Relaxed structures: Sr4PbS5

In Sr4PbS5, every S atom was replaced by O, Se or Te. Each began in the structure of Sr4PbS5, and the atoms and the lattice relaxed within its symmetry.

Sr4PbS5 (I4/mmm), relaxed in r2SCAN (VASP):
{"group": "I4/mmm", "cell": {"a": 4.265, "c": 30.192}, "sites": [["Pb", "2a", 0, 0, 0], ["S", "2b", 0, 0, 0.5], ["S", "4e", 0, 0, 0.0999], ["S", "4e", 0, 0, 0.3002], ["Sr", "4e", 0, 0, 0.2001], ["Sr", "4e", 0, 0, 0.401]]}

Sr4PbS5 (I4/mmm), relaxed in PBEsol (VASP):
{"group": "I4/mmm", "cell": {"a": 4.215, "c": 29.841}, "sites": [["Pb", "2a", 0, 0, 0], ["S", "2b", 0, 0, 0.5], ["S", "4e", 0, 0, 0.0999], ["S", "4e", 0, 0, 0.3002], ["Sr", "4e", 0, 0, 0.2001], ["Sr", "4e", 0, 0, 0.401]]}

Sr4PbO5 (I4/mmm), unstable to distortion according to a learned potential, relaxed in PBEsol (VASP):
{"group": "I4/mmm", "cell": {"a": 3.638, "c": 25.684}, "sites": [["O", "2b", 0, 0, 0.5], ["O", "4e", 0, 0, 0.1017], ["O", "4e", 0, 0, 0.3002], ["Pb", "2a", 0, 0, 0], ["Sr", "4e", 0, 0, 0.2003], ["Sr", "4e", 0, 0, 0.4008]]}

Sr4PbSe5 (I4/mmm), relaxed in PBEsol (VASP):
{"group": "I4/mmm", "cell": {"a": 4.372, "c": 30.971}, "sites": [["Pb", "2a", 0, 0, 0], ["Se", "2b", 0, 0, 0.5], ["Se", "4e", 0, 0, 0.0996], ["Se", "4e", 0, 0, 0.3002], ["Sr", "4e", 0, 0, 0.2], ["Sr", "4e", 0, 0, 0.401]]}

Sr4PbTe5 (I4/mmm), relaxed in PBEsol (VASP):
{"group": "I4/mmm", "cell": {"a": 4.652, "c": 32.971}, "sites": [["Pb", "2a", 0, 0, 0], ["Sr", "4e", 0, 0, 0.1998], ["Sr", "4e", 0, 0, 0.4007], ["Te", "2b", 0, 0, 0.5], ["Te", "4e", 0, 0, 0.0989], ["Te", "4e", 0, 0, 0.3001]]}

Sr4PbTe5 (I4/mmm), relaxed in LDA (SIESTA):
{"group": "I4/mmm", "cell": {"a": 4.602, "c": 32.609}, "sites": [["Pb", "2a", 0, 0, 0], ["Sr", "4e", 0, 0, 0.1999], ["Sr", "4e", 0, 0, 0.4006], ["Te", "2b", 0, 0, 0.5], ["Te", "4e", 0, 0, 0.0994], ["Te", "4e", 0, 0, 0.3001]]}

Sr4PbSe5 (I4/mmm), held on the lattice of Sr4PbS5, relaxed in r2SCAN (VASP):
{"group": "I4/mmm", "cell": {"a": 4.266, "c": 30.194}, "sites": [["Pb", "2a", 0, 0, 0], ["Se", "2b", 0, 0, 0.5], ["Se", "4e", 0, 0, 0.0999], ["Se", "4e", 0, 0, 0.3002], ["Sr", "4e", 0, 0, 0.2001], ["Sr", "4e", 0, 0, 0.4007]]}

Sr4PbSe5 (I4/mmm), held on the lattice of Sr4PbS5, relaxed in PBEsol (VASP):
{"group": "I4/mmm", "cell": {"a": 4.215, "c": 29.841}, "sites": [["Pb", "2a", 0, 0, 0], ["Se", "2b", 0, 0, 0.5], ["Se", "4e", 0, 0, 0.1], ["Se", "4e", 0, 0, 0.3002], ["Sr", "4e", 0, 0, 0.2001], ["Sr", "4e", 0, 0, 0.4007]]}
